Relaxed structures: Zn3S2Se

In Zn3S2Se, every Zn atom was replaced by Cd or Hg. Each began in the structure of Zn3S2Se, and the atoms and the lattice relaxed within its symmetry.

Zn3S2Se (P63mc), relaxed in r2SCAN (our DFT code):
{"group": "P6_3mc", "cell": {"a": 3.87, "c": 19.071}, "sites": [["S", "2b", "1/3", "2/3", 0.1274], ["S", "2b", "1/3", "2/3", 0.7896], ["Se", "2b", "1/3", "2/3", 0.4574], ["Zn", "2b", "1/3", "2/3", 0.0052], ["Zn", "2b", "1/3", "2/3", 0.3286], ["Zn", "2b", "1/3", "2/3", 0.6668]]}

Zn3S2Se (P63mc), relaxed in BEEF-vdW (VASP):
{"group": "P6_3mc", "cell": {"a": 3.934, "c": 19.413}, "sites": [["S", "2b", "1/3", "2/3", 0.1275], ["S", "2b", "1/3", "2/3", 0.7894], ["Se", "2b", "1/3", "2/3", 0.4574], ["Zn", "2b", "1/3", "2/3", 0.0054], ["Zn", "2b", "1/3", "2/3", 0.3285], ["Zn", "2b", "1/3", "2/3", 0.6669]]}

Zn3S2Se (P63mc), relaxed in r2SCAN+D3(BJ)-ATM (our DFT code):
{"group": "P6_3mc", "cell": {"a": 3.855, "c": 19.003}, "sites": [["S", "2b", "1/3", "2/3", 0.1274], ["S", "2b", "1/3", "2/3", 0.7896], ["Se", "2b", "1/3", "2/3", 0.4573], ["Zn", "2b", "1/3", "2/3", 0.0052], ["Zn", "2b", "1/3", "2/3", 0.3286], ["Zn", "2b", "1/3", "2/3", 0.6668]]}

Cd3S2Se (P63mc), relaxed in BEEF-vdW (VASP):
{"group": "P6_3mc", "cell": {"a": 4.289, "c": 21.028}, "sites": [["Cd", "2b", "1/3", "2/3", 0.0048], ["Cd", "2b", "1/3", "2/3", 0.3285], ["Cd", "2b", "1/3", "2/3", 0.6665], ["S", "2b", "1/3", "2/3", 0.1279], ["S", "2b", "1/3", "2/3", 0.7899], ["Se", "2b", "1/3", "2/3", 0.4573]]}

Cd3S2Se (P63mc), relaxed in r2SCAN+D3(BJ)-ATM (our DFT code):
{"group": "P6_3mc", "cell": {"a": 4.203, "c": 20.546}, "sites": [["Cd", "2b", "1/3", "2/3", 0.0047], ["Cd", "2b", "1/3", "2/3", 0.3284], ["Cd", "2b", "1/3", "2/3", 0.6664], ["S", "2b", "1/3", "2/3", 0.1281], ["S", "2b", "1/3", "2/3", 0.7901], ["Se", "2b", "1/3", "2/3", 0.4573]]}

Hg3S2Se (P63mc), relaxed in BEEF-vdW (VASP):
{"group": "P6_3mc", "cell": {"a": 4.35, "c": 21.41}, "sites": [["Hg", "2b", "1/3", "2/3", 0.0051], ["Hg", "2b", "1/3", "2/3", 0.3286], ["Hg", "2b", "1/3", "2/3", 0.6666], ["S", "2b", "1/3", "2/3", 0.1277], ["S", "2b", "1/3", "2/3", 0.7898], ["Se", "2b", "1/3", "2/3", 0.4571]]}

Hg3S2Se (P63mc), relaxed in r2SCAN+D3(BJ)-ATM (our DFT code):
{"group": "P6_3mc", "cell": {"a": 4.232, "c": 20.793}, "sites": [["Hg", "2b", "1/3", "2/3", 0.0051], ["Hg", "2b", "1/3", "2/3", 0.3285], ["Hg", "2b", "1/3", "2/3", 0.6664], ["S", "2b", "1/3", "2/3", 0.1279], ["S", "2b", "1/3", "2/3", 0.79], ["Se", "2b", "1/3", "2/3", 0.457]]}
